Relaxed structures: BaPbSn2O6

One point defect at a time was put into BaPbSn2O6: O vacancy (site 4 of 4); Ba-on-Pb antisite; Ba interstitial. The perfect cell has 40 atoms. Its lattice was held, and the atoms relaxed.

BaPbSn2O6 (Pmm2), relaxed in r2SCAN:
{"group": "Pmm2", "cell": {"a": 4.118, "b": 8.218, "c": 4.115}, "sites": [["Ba", "1d", 0.5, 0.5, 0.5733], ["O", "1a", 0, 0, 0.026], ["O", "1b", 0, 0.5, 0.0723], ["O", "2g", 0, 0.2536, 0.5706], ["O", "2h", 0.5, 0.244, 0.0495], ["Pb", "1c", 0.5, 0, 0.654], ["Sn", "2g", 0, 0.2486, 0.0771]]}

BaPbSn2O6 (Pmm2), relaxed in PBEsol:
{"group": "Pmm2", "cell": {"a": 4.112, "b": 8.205, "c": 4.114}, "sites": [["Ba", "1d", 0.5, 0.5, 0.4241], ["O", "1a", 0, 0, 0.9785], ["O", "1b", 0, 0.5, 0.927], ["O", "2g", 0, 0.2554, 0.4282], ["O", "2h", 0.5, 0.2442, 0.9534], ["Pb", "1c", 0.5, 0, 0.3448], ["Sn", "2g", 0, 0.2489, 0.9211]]}

A neutral O vacancy (site 4 of 4) in BaPbSn2O6 (Pmm2), 40-atom cell, relaxed in r2SCAN:
{"group": "Fmm2", "cell": {"a": 16.437, "b": 16.472, "c": 8.231}, "sites": [["Ba", "8c", 0, 0.1271, 0.4685], ["Ba", "8c", 0, 0.1271, 0.9591], ["O", "4a", 0, 0, 0.7148], ["O", "8b", 0.25, 0.25, 0.2378], ["O", "8c", 0, 0.2469, 0.714], ["O", "8d", 0.1199, 0, 0.4668], ["O", "8d", 0.121, 0, 0.9625], ["O", "8d", 0.2471, 0, 0.2364], ["O", "16e", 0.1228, 0.2498, 0.965], ["O", "16e", 0.1251, 0.1263, 0.226], ["O", "16e", 0.1294, 0.125, 0.725], ["Pb", "16e", 0.2489, 0.1245, 0.4211], ["Sn", "8d", 0.1211, 0, 0.2114], ["Sn", "8d", 0.1264, 0, 0.7119], ["Sn", "16e", 0.126, 0.2496, 0.7115]]}

A neutral O vacancy (site 4 of 4) in BaPbSn2O6 (Pmm2), 40-atom cell, relaxed in PBEsol:
{"group": "Fmm2", "cell": {"a": 16.41, "b": 16.448, "c": 8.228}, "sites": [["Ba", "8c", 0, 0.127, 0.5426], ["Ba", "8c", 0, 0.1272, 0.0317], ["O", "4a", 0, 0, 0.784], ["O", "8b", 0.25, 0.25, 0.2608], ["O", "8c", 0, 0.2451, 0.7865], ["O", "8d", 0.1165, 0, 0.0341], ["O", "8d", 0.1191, 0, 0.5375], ["O", "8d", 0.2471, 0, 0.2612], ["O", "16e", 0.1227, 0.2493, 0.5357], ["O", "16e", 0.1233, 0.1263, 0.273], ["O", "16e", 0.13, 0.1251, 0.7739], ["Pb", "16e", 0.2498, 0.1255, 0.0794], ["Sn", "8d", 0.1215, 0, 0.2888], ["Sn", "8d", 0.1263, 0, 0.789], ["Sn", "16e", 0.1257, 0.2497, 0.7894]]}

A neutral Ba-on-Pb antisite in BaPbSn2O6 (Pmm2), 40-atom cell, relaxed in r2SCAN:
{"group": "Fmm2", "cell": {"a": 16.437, "b": 16.472, "c": 8.231}, "sites": [["Ba", "4a", 0, 0, 0.335], ["Ba", "8b", 0.25, 0.25, 0.3388], ["Ba", "8d", 0.2493, 0, 0.8384], ["O", "8c", 0, 0.122, 0.6047], ["O", "8c", 0, 0.1286, 0.1074], ["O", "8d", 0.1215, 0, 0.5948], ["O", "8d", 0.1261, 0, 0.0934], ["O", "16e", 0.1225, 0.2497, 0.1005], ["O", "16e", 0.1255, 0.1245, 0.3402], ["O", "16e", 0.1263, 0.1243, 0.8389], ["O", "16e", 0.2497, 0.126, 0.0889], ["Pb", "4a", 0, 0, 0.8055], ["Pb", "8c", 0, 0.2483, 0.2968], ["Sn", "16e", 0.1238, 0.1242, 0.0862], ["Sn", "16e", 0.1252, 0.1259, 0.588]]}

A neutral Ba-on-Pb antisite in BaPbSn2O6 (Pmm2), 40-atom cell, relaxed in PBEsol:
{"group": "Fmm2", "cell": {"a": 16.41, "b": 16.448, "c": 8.228}, "sites": [["Ba", "4a", 0, 0, 0.6656], ["Ba", "8b", 0.25, 0.25, 0.1627], ["Ba", "8d", 0.2493, 0, 0.1622], ["O", "8c", 0, 0.1206, 0.3938], ["O", "8c", 0, 0.1272, 0.8901], ["O", "8d", 0.1222, 0, 0.4063], ["O", "8d", 0.1281, 0, 0.9033], ["O", "16e", 0.1215, 0.2496, 0.898], ["O", "16e", 0.1257, 0.1248, 0.6601], ["O", "16e", 0.1276, 0.1236, 0.1615], ["O", "16e", 0.2497, 0.1273, 0.9114], ["Pb", "4a", 0, 0, 0.1978], ["Pb", "8c", 0, 0.2473, 0.7036], ["Sn", "16e", 0.1239, 0.1241, 0.9145], ["Sn", "16e", 0.1253, 0.126, 0.4126]]}

A neutral Ba interstitial in BaPbSn2O6 (Pmm2), 40-atom cell, relaxed in r2SCAN:
{"group": "Fmmm", "cell": {"a": 8.231, "b": 16.437, "c": 16.472}, "sites": [["Ba", "4a", 0, 0, 0], ["Ba", "16m", 0, 0.2487, 0.1248], ["O", "8d", 0.25, 0, 0.25], ["O", "8e", 0.25, 0.25, 0], ["O", "8f", 0.25, 0.25, 0.25], ["O", "8g", 0.1978, 0, 0.5], ["O", "8h", 0, 0.1333, 0.5], ["O", "8h", 0, 0.1446, 0], ["O", "16m", 0, 0.124, 0.2517], ["O", "32p", 0.2476, 0.1235, 0.1244], ["Pb", "8i", 0, 0, 0.1803], ["Pb", "8i", 0, 0, 0.3906], ["Sn", "16k", 0.25, 0.1278, 0.25], ["Sn", "16o", 0.2428, 0.1304, 0.5]]}

A neutral Ba interstitial in BaPbSn2O6 (Pmm2), 40-atom cell, relaxed in PBEsol:
{"group": "Fmmm", "cell": {"a": 8.228, "b": 16.41, "c": 16.448}, "sites": [["Ba", "4b", 0, 0, 0.5], ["Ba", "16m", 0, 0.2484, 0.3758], ["O", "8d", 0.25, 0, 0.25], ["O", "8e", 0.25, 0.25, 0], ["O", "8f", 0.25, 0.25, 0.25], ["O", "8g", 0.1986, 0, 0], ["O", "8h", 0, 0.1339, 0], ["O", "8h", 0, 0.1449, 0.5], ["O", "16m", 0, 0.123, 0.2465], ["O", "32p", 0.2449, 0.1232, 0.3758], ["Pb", "8i", 0, 0, 0.1101], ["Pb", "8i", 0, 0, 0.32], ["Sn", "16k", 0.25, 0.1278, 0.25], ["Sn", "16o", 0.2431, 0.1301, 0]]}
